Computed properties of Pd7Ge2Si2 (P3m1)

Pd7Ge2Si2 was modelled from Ni7Ge2Si2 (P3m1; itself made from Ni7Ge4 by substitution) by replacing Ni by Pd.

We optimised the atoms and lattice with plane-wave PBEsol in VASP, keeping the symmetry. For comparison we relaxed it with the machine-learned potential SevenNet-l3i5 and r2SCAN (VASP).

Computing times, on virtual CPUs of a shared server
Method | k-points | One run
PBEsol (VASP) | 9×9×3 | 3 min on 1 CPU
r2SCAN (VASP) | 9×9×3 | 3.8 min on 4 CPUs
SevenNet-l3i5 | n/a | under 1 s on 1 CPU
One run is the wall time to compute the 11-atom cell from scratch, at fixed geometry with those k-points, plus any analysis of its bands, orbitals and charges, which differs between methods.

The cell's proportions changed by 23% as it relaxed. A machine-learned potential finds that this structure, once disturbed, distorts and gains at least 56 meV per atom. The density of states is a broadened average over interpolated bands, and can be 20% or more from the value at the Fermi level itself.

The crystal is trigonal (P3m1). Its primitive cell in extended XYZ format, in Å:
11
Lattice="3.9898 0 0 -1.9949 3.4553 0 0 0 12.3805" pbc="T T T"
Si 0 0 9.015
Si 1.995 1.152 12.179
Pd 0 2.304 4.78
Pd 0 2.304 11.197
Pd 0 2.304 1.434
Pd 0 2.304 8.122
Pd 0 0 6.561
Pd 1.995 1.152 3.192
Pd 1.995 1.152 9.677
Ge 0 0 2.388
Ge 1.995 1.152 5.738

Property | Method and value
Formation energy (eV/atom) | PBEsol gives −0.463, SevenNet-l3i5 gives −0.450
Volume per atom (Å³) | PBEsol gives 15.52, SevenNet-l3i5 gives 15.99, r2SCAN gives 15.99
Density of states within 0.4 eV of E_F (states/eV per atom) | PBEsol gives 0.33, r2SCAN gives 0.30

It has no band gap in PBEsol, and the states at the Fermi level are mainly Pd d.

At 0 K, SevenNet-l3i5 finds a vibration that is very soft or unstable.